Computed properties of Gd4GeAsSe2 (P2/m)

Gd4GeAsSe2 was derived from La4GeAsSe2 (P2/m) by replacing La by Gd.

How was it computed?
The geometry is from PBEsol (VASP, 500 eV cutoff) under symmetry constraints. Values from the machine-learned potential PET-OMat-S follow a separate relaxation.

Computing times, on virtual CPUs of a shared Intel Xeon server
Method | k-points | One run
PBEsol (VASP) | 5×9×5 | 22 min on 16 CPUs
PET-OMat-S | n/a | under 1 s on 1 CPU
One run is the wall time to compute the 8-atom cell from scratch, at fixed geometry with those k-points, plus any analysis of its bands, orbitals and charges, which differs between methods.

PBEsol: Without U the 4f levels lie too near the Fermi level. The density of states is a broadened average over interpolated bands, and can be 20% or more from the value at the Fermi level itself. The spins were started parallel, and another order may lie lower.

What does the calculation predict?
Property | PBEsol | PET-OMat-S
Formation energy (eV/atom) | −1.626 | −1.596
Spin moment per atom (μB) | 3.48 | n/a
Volume per atom (Å³) | 24.46 | 25.75
Bulk modulus (GPa) | n/a | 61
Density of states at E_F (states/eV per atom) | 0.50 | n/a

It has no band gap in PBEsol, and the states at the Fermi level are mainly Gd f.

What is known of its stability?
At 0 K, PET-OMat-S finds no imaginary vibration in a supercell of 16 atoms.

Where are the atoms?
Monoclinic, P2/m (No. 10), with a = 7.108 Å, b = 4.105 Å, c = 7.114 Å, β = 109.5°
Ge 1a (0, 0, 0)
As 1f (0, 1/2, 1/2)
Se 1e (1/2, 1/2, 0), 1g (1/2, 0, 1/2)
Gd 2m (0.241, 0, 0.749), 2n (0.241, 1/2, 0.246)